Relaxed structures: Sn3ZnO4

The Zn and Sn atoms of Sn3ZnO4 were arranged in different patterns on the sites that they share. All patterns used one cell of 16 atoms with 8 of these sites, and the atoms and the lattice relaxed.

Sn3ZnO4 (Pmm2), Pmm2 order with 35% unlike pairs, relaxed in PBE+D3(BJ):
{"group": "Pmm2", "cell": {"a": 3.81, "b": 7.775, "c": 4.703}, "sites": [["O", "1c", 0.5, 0, 0.0041], ["O", "1d", 0.5, 0.5, 0.0149], ["O", "2g", 0, 0.2532, 0.0194], ["Sn", "1b", 0, 0.5, 0.2664], ["Sn", "2h", 0.5, 0.2544, 0.7733], ["Zn", "1a", 0, 0, 0.1293]]}

Sn3ZnO4 (Pmm2), Pmm2 order with 45% unlike pairs, relaxed in PBE+D3(BJ):
{"group": "Pmm2", "cell": {"a": 3.81, "b": 7.774, "c": 4.702}, "sites": [["O", "1c", 0.5, 0, 0.0148], ["O", "1d", 0.5, 0.5, 0.0042], ["O", "2g", 0, 0.2468, 0.0193], ["Sn", "1a", 0, 0, 0.2663], ["Sn", "2h", 0.5, 0.2457, 0.7733], ["Zn", "1b", 0, 0.5, 0.1294]]}
